Relaxed structures: SnSe2

One point defect at a time was put into a sheet of SnSe2: Se vacancy; Sn vacancy; Se-on-Sn antisite. The perfect cell has 36 atoms. Its lattice was held, and the atoms relaxed.

A neutral Sn vacancy in a sheet of SnSe2, 36-atom cell, spin-polarized, relaxed in PBE (VASP):
35
Lattice="0 13.4022 0 -11.6066 -6.7011 0 0 0 16.1889" pbc="T T F"
Se -9.661 -5.578 6.544
Se -7.744 -2.241 6.495
Se -3.882 -2.242 6.49
Se -9.676 1.126 6.495
Se -5.793 1.115 6.495
Se -1.945 1.123 6.544
Se -7.724 4.46 6.49
Se -3.862 4.46 6.495
Se 0 4.483 6.49
Se -5.813 7.816 6.495
Se -1.931 7.828 6.495
Se 0 11.156 6.544
Sn -9.683 -3.37 8.094
Sn -5.803 -3.351 8.094
Sn -7.738 0 8.094
Sn -3.846 0 8.094
Sn -1.923 3.331 8.094
Sn -9.683 3.37 8.094
Sn -5.803 3.351 8.094
Sn -7.76 6.701 8.094
Sn -3.869 6.701 8.094
Sn 0 6.701 8.094
Sn -1.923 10.071 8.094
Se -1.945 -1.123 9.645
Se 0 2.246 9.645
Se -9.661 5.578 9.645
Se -7.724 -4.46 9.699
Se -9.676 -1.126 9.694
Se -5.793 -1.115 9.694
Se -7.744 2.241 9.694
Se -3.882 2.242 9.699
Se -5.813 5.586 9.694
Se -1.931 5.575 9.694
Se -3.862 8.942 9.694
Se 0 8.919 9.699

A neutral Se-on-Sn antisite in a sheet of SnSe2, 36-atom cell, relaxed in PBE (VASP):
36
Lattice="0 13.4022 0 -11.6066 -6.7011 0 0 0 16.1889" pbc="T T F"
Se -9.707 -5.604 6.51
Se -7.747 -2.244 6.499
Se -3.87 -2.234 6.502
Se -9.676 1.13 6.499
Se -5.79 1.114 6.499
Se -1.9 1.097 6.51
Se -7.737 4.467 6.502
Se -3.86 4.457 6.499
Se 0 4.468 6.502
Se -5.816 7.815 6.499
Se -1.93 7.831 6.499
Se 0 11.209 6.51
Sn -9.681 -3.366 8.094
Sn -5.803 -3.351 8.094
Sn -7.738 0 8.094
Sn -3.85 0 8.094
Se 0 0 8.094
Sn -1.925 3.335 8.094
Sn -9.681 3.366 8.094
Sn -5.803 3.351 8.094
Sn -7.756 6.701 8.094
Sn -3.869 6.701 8.094
Sn 0 6.701 8.094
Sn -1.925 10.068 8.094
Se -7.737 -4.467 9.687
Se -9.676 -1.13 9.69
Se -5.79 -1.114 9.69
Se -1.9 -1.097 9.679
Se -7.747 2.244 9.69
Se -3.87 2.234 9.687
Se 0 2.194 9.679
Se -9.707 5.604 9.679
Se -5.816 5.587 9.69
Se -1.93 5.572 9.69
Se -3.86 8.945 9.69
Se 0 8.934 9.687
